Orthorhombic Pt5CoAl6 from first principles

This crystal was built from Ir5CoAl6 (Cmmm; itself made from IrAl by substitution) by replacing Ir by Pt.

How was it computed?
Structure relaxed by PBE in a DFT program. Relaxed separately: the machine-learned potential PET-OMat-S and r2SCAN.

Computing times, on virtual CPUs of a shared Intel Xeon (Granite Rapids) server
Method | k-points | One run
PBE | 9×9×6 | 2 min on 6 CPUs
r2SCAN | 9×9×6 | 1.7 min on 8 CPUs
PET-OMat-S | n/a | under 1 s on 1 CPU
One run is the wall time to compute the 12-atom cell from scratch, at fixed geometry with those k-points, plus any analysis of its bands, orbitals and charges, which differs between methods.

A machine-learned potential finds that this structure, once disturbed, distorts and gains at least 6 meV per atom. The density of states is a broadened average over interpolated bands, and can be 20% or more from the value at the Fermi level itself. Bulk Pt5CoAl6 was computed with parallel spins. At its relaxed geometry under PBE, the lower of two antiparallel starts ends within 15 meV per magnetic atom, so the true order is left open.

Where are the atoms?
Orthorhombic, Cmmm (No. 65), with a = 4.404 Å, b = 13.330 Å, c = 5.869 Å
Al 8n (0, 0.1615, 0.242), 4l (0, 1/2, 0.250)
Co 2a (0, 0, 0)
Pt 4i (0, 0.3439, 0), 4j (0, 0.3238, 1/2), 2d (0, 0, 1/2)

What does the calculation predict?
Property | PBE | PET-OMat-S | r2SCAN
Formation energy (eV/atom) | −0.860 | −0.877 | n/a
Spin moment per atom (μB) | 0.07 | n/a | 0.15
Volume per atom (Å³) | 14.36 | 14.34 | n/a
Density of states within 0.4 eV of E_F (states/eV per atom) | 0.42 | n/a | 0.29

It has no band gap in PBE.

What is known of its stability?
At 0 K, PET-OMat-S finds it unstable, with imaginary vibration at the zone centre (down to 41i cm⁻¹).